Relaxed structures: GaAlAs2

In GaAlAs2, every As atom was replaced by P or Sb. Each began in the structure of GaAlAs2, and the atoms and the lattice relaxed within its symmetry.

GaAlAs2 (P3m1), relaxed in revTPSS (VASP):
{"group": "P3m1", "cell": {"a": 4.006, "c": 19.762}, "sites": [["Al", "1a", 0, 0, 0], ["Al", "1a", 0, 0, 0.6664], ["Al", "1c", "2/3", "1/3", 0.833], ["As", "1a", 0, 0, 0.2083], ["As", "1a", 0, 0, 0.5415], ["As", "1a", 0, 0, 0.875], ["As", "1c", "2/3", "1/3", 0.0416], ["As", "1c", "2/3", "1/3", 0.3748], ["As", "1c", "2/3", "1/3", 0.7082], ["Ga", "1a", 0, 0, 0.3331], ["Ga", "1c", "2/3", "1/3", 0.1665], ["Ga", "1c", "2/3", "1/3", 0.4994]]}

GaAlAs2 (P3m1), relaxed in PBEsol (CP2K):
{"group": "P3m1", "cell": {"a": 4.033, "c": 19.918}, "sites": [["Al", "1a", 0, 0, 0.0005], ["Al", "1a", 0, 0, 0.666], ["Al", "1c", "2/3", "1/3", 0.8332], ["As", "1a", 0, 0, 0.2086], ["As", "1a", 0, 0, 0.5409], ["As", "1a", 0, 0, 0.8754], ["As", "1c", "2/3", "1/3", 0.0424], ["As", "1c", "2/3", "1/3", 0.3744], ["As", "1c", "2/3", "1/3", 0.7081], ["Ga", "1a", 0, 0, 0.3329], ["Ga", "1c", "2/3", "1/3", 0.1671], ["Ga", "1c", "2/3", "1/3", 0.4986]]}

GaAlP2 (P3m1), relaxed in r2SCAN (VASP):
{"group": "P3m1", "cell": {"a": 3.852, "c": 19.03}, "sites": [["Al", "1a", 0, 0, 0.0001], ["Al", "1a", 0, 0, 0.6663], ["Al", "1c", "2/3", "1/3", 0.8331], ["Ga", "1a", 0, 0, 0.3329], ["Ga", "1c", "2/3", "1/3", 0.1665], ["Ga", "1c", "2/3", "1/3", 0.4992], ["P", "1a", 0, 0, 0.2084], ["P", "1a", 0, 0, 0.5414], ["P", "1a", 0, 0, 0.8752], ["P", "1c", "2/3", "1/3", 0.0419], ["P", "1c", "2/3", "1/3", 0.3747], ["P", "1c", "2/3", "1/3", 0.7083]]}

GaAlP2 (P3m1), relaxed in PBEsol (CP2K):
{"group": "P3m1", "cell": {"a": 3.863, "c": 19.092}, "sites": [["Al", "1a", 0, 0, 0.0009], ["Al", "1a", 0, 0, 0.6657], ["Al", "1c", "2/3", "1/3", 0.8332], ["Ga", "1a", 0, 0, 0.3322], ["Ga", "1c", "2/3", "1/3", 0.1677], ["Ga", "1c", "2/3", "1/3", 0.4984], ["P", "1a", 0, 0, 0.2085], ["P", "1a", 0, 0, 0.5405], ["P", "1a", 0, 0, 0.8757], ["P", "1c", "2/3", "1/3", 0.0431], ["P", "1c", "2/3", "1/3", 0.374], ["P", "1c", "2/3", "1/3", 0.7081]]}

GaAlSb2 (P3m1), relaxed in PBE (VASP):
{"group": "P3m1", "cell": {"a": 4.386, "c": 21.683}, "sites": [["Al", "1a", 0, 0, 0.0001], ["Al", "1a", 0, 0, 0.6661], ["Al", "1c", "2/3", "1/3", 0.833], ["Ga", "1a", 0, 0, 0.333], ["Ga", "1c", "2/3", "1/3", 0.1666], ["Ga", "1c", "2/3", "1/3", 0.4993], ["Sb", "1a", 0, 0, 0.2085], ["Sb", "1a", 0, 0, 0.5413], ["Sb", "1a", 0, 0, 0.8752], ["Sb", "1c", "2/3", "1/3", 0.042], ["Sb", "1c", "2/3", "1/3", 0.3748], ["Sb", "1c", "2/3", "1/3", 0.7082]]}

GaAlSb2 (P3m1), relaxed in PBEsol (CP2K):
{"group": "P3m1", "cell": {"a": 4.363, "c": 21.594}, "sites": [["Al", "1a", 0, 0, 0.0009], ["Al", "1a", 0, 0, 0.6653], ["Al", "1c", "2/3", "1/3", 0.833], ["Ga", "1a", 0, 0, 0.3324], ["Ga", "1c", "2/3", "1/3", 0.1678], ["Ga", "1c", "2/3", "1/3", 0.4985], ["Sb", "1a", 0, 0, 0.2087], ["Sb", "1a", 0, 0, 0.5402], ["Sb", "1a", 0, 0, 0.8757], ["Sb", "1c", "2/3", "1/3", 0.0434], ["Sb", "1c", "2/3", "1/3", 0.3742], ["Sb", "1c", "2/3", "1/3", 0.7079]]}

GaAlP2 (P3m1), held on the lattice of GaAlAs2, relaxed in r2SCAN (VASP):
{"group": "P3m1", "cell": {"a": 3.999, "c": 19.763}, "sites": [["Al", "1a", 0, 0, 0.6667], ["Al", "1a", 0, 0, 0.9999], ["Al", "1c", "2/3", "1/3", 0.8332], ["Ga", "1a", 0, 0, 0.3331], ["Ga", "1c", "2/3", "1/3", 0.1663], ["Ga", "1c", "2/3", "1/3", 0.4996], ["P", "1a", 0, 0, 0.2081], ["P", "1a", 0, 0, 0.5418], ["P", "1a", 0, 0, 0.8749], ["P", "1c", "2/3", "1/3", 0.0412], ["P", "1c", "2/3", "1/3", 0.3748], ["P", "1c", "2/3", "1/3", 0.7083]]}

GaAlP2 (P3m1), held on the lattice of GaAlAs2, relaxed in PBE (VASP):
{"group": "P3m1", "cell": {"a": 4.049, "c": 19.988}, "sites": [["Al", "1a", 0, 0, 0.6674], ["Al", "1a", 0, 0, 0.9992], ["Al", "1c", "2/3", "1/3", 0.8332], ["Ga", "1a", 0, 0, 0.3332], ["Ga", "1c", "2/3", "1/3", 0.1657], ["Ga", "1c", "2/3", "1/3", 0.5004], ["P", "1a", 0, 0, 0.2077], ["P", "1a", 0, 0, 0.5427], ["P", "1a", 0, 0, 0.8745], ["P", "1c", "2/3", "1/3", 0.0402], ["P", "1c", "2/3", "1/3", 0.3751], ["P", "1c", "2/3", "1/3", 0.7086]]}

GaAlP2 (P3m1), held on the lattice of GaAlAs2, relaxed in PBEsol (CP2K):
{"group": "P3m1", "cell": {"a": 4.032, "c": 19.929}, "sites": [["Al", "1a", 0, 0, 0.0007], ["Al", "1a", 0, 0, 0.6661], ["Al", "1c", "2/3", "1/3", 0.8333], ["Ga", "1a", 0, 0, 0.3329], ["Ga", "1c", "2/3", "1/3", 0.1672], ["Ga", "1c", "2/3", "1/3", 0.4986], ["P", "1a", 0, 0, 0.2085], ["P", "1a", 0, 0, 0.5407], ["P", "1a", 0, 0, 0.8753], ["P", "1c", "2/3", "1/3", 0.0423], ["P", "1c", "2/3", "1/3", 0.3743], ["P", "1c", "2/3", "1/3", 0.708]]}
